Relaxed structures: Al3P2As

In Al3P2As, every Al atom was replaced by Ga or In. Each began in the structure of Al3P2As, and the atoms and the lattice relaxed within its symmetry.

Al3P2As (I-4m2), relaxed in SCAN+rVV10 (VASP):
{"group": "I-4m2", "cell": {"a": 3.91, "c": 16.559}, "sites": [["Al", "2b", 0, 0, 0.5], ["Al", "4e", 0, 0, 0.1628], ["As", "2c", 0, 0.5, 0.25], ["P", "4f", 0, 0.5, 0.5813]]}

Al3P2As (I-4m2), relaxed in LDA (SIESTA):
{"group": "I-4m2", "cell": {"a": 3.906, "c": 16.538}, "sites": [["Al", "2b", 0, 0, 0.5], ["Al", "4e", 0, 0, 0.1627], ["As", "2c", 0, 0.5, 0.25], ["P", "4f", 0, 0.5, 0.5813]]}

Ga3P2As (I-4m2), relaxed in r2SCAN (VASP):
{"group": "I-4m2", "cell": {"a": 3.905, "c": 16.546}, "sites": [["As", "2c", 0, 0.5, 0.25], ["Ga", "2b", 0, 0, 0.5], ["Ga", "4e", 0, 0, 0.1627], ["P", "4f", 0, 0.5, 0.5814]]}

Ga3P2As (I-4m2), relaxed in SCAN+rVV10 (VASP):
{"group": "I-4m2", "cell": {"a": 3.897, "c": 16.498}, "sites": [["As", "2c", 0, 0.5, 0.25], ["Ga", "2b", 0, 0, 0.5], ["Ga", "4e", 0, 0, 0.1629], ["P", "4f", 0, 0.5, 0.5815]]}

Ga3P2As (I-4m2), relaxed in LDA (SIESTA):
{"group": "I-4m2", "cell": {"a": 3.89, "c": 16.468}, "sites": [["As", "2c", 0, 0.5, 0.25], ["Ga", "2b", 0, 0, 0.5], ["Ga", "4e", 0, 0, 0.1625], ["P", "4f", 0, 0.5, 0.5813]]}

In3P2As (I-4m2), relaxed in SCAN+rVV10 (VASP):
{"group": "I-4m2", "cell": {"a": 4.203, "c": 17.793}, "sites": [["As", "2c", 0, 0.5, 0.25], ["In", "2b", 0, 0, 0.5], ["In", "4e", 0, 0, 0.1629], ["P", "4f", 0, 0.5, 0.5814]]}

In3P2As (I-4m2), relaxed in LDA (SIESTA):
{"group": "I-4m2", "cell": {"a": 4.194, "c": 17.745}, "sites": [["As", "2c", 0, 0.5, 0.25], ["In", "2b", 0, 0, 0.5], ["In", "4e", 0, 0, 0.1629], ["P", "4f", 0, 0.5, 0.5815]]}

Ga3P2As (I-4m2), held on the lattice of Al3P2As, relaxed in r2SCAN (VASP):
{"group": "I-4m2", "cell": {"a": 3.919, "c": 16.603}, "sites": [["As", "2c", 0, 0.5, 0.25], ["Ga", "2b", 0, 0, 0.5], ["Ga", "4e", 0, 0, 0.1628], ["P", "4f", 0, 0.5, 0.5814]]}

Ga3P2As (I-4m2), held on the lattice of Al3P2As, relaxed in PBEsol (Quantum ESPRESSO):
{"group": "I-4m2", "cell": {"a": 3.918, "c": 16.587}, "sites": [["As", "2c", 0, 0.5, 0.25], ["Ga", "2b", 0, 0, 0.5], ["Ga", "4e", 0, 0, 0.1625], ["P", "4f", 0, 0.5, 0.5813]]}

Ga3P2As (I-4m2), held on the lattice of Al3P2As, relaxed in SCAN+rVV10 (VASP):
{"group": "I-4m2", "cell": {"a": 3.91, "c": 16.559}, "sites": [["As", "2c", 0, 0.5, 0.25], ["Ga", "2b", 0, 0, 0.5], ["Ga", "4e", 0, 0, 0.1629], ["P", "4f", 0, 0.5, 0.5814]]}

Ga3P2As (I-4m2), held on the lattice of Al3P2As, relaxed in LDA (SIESTA):
{"group": "I-4m2", "cell": {"a": 3.906, "c": 16.538}, "sites": [["As", "2c", 0, 0.5, 0.25], ["Ga", "2b", 0, 0, 0.5], ["Ga", "4e", 0, 0, 0.1625], ["P", "4f", 0, 0.5, 0.5813]]}
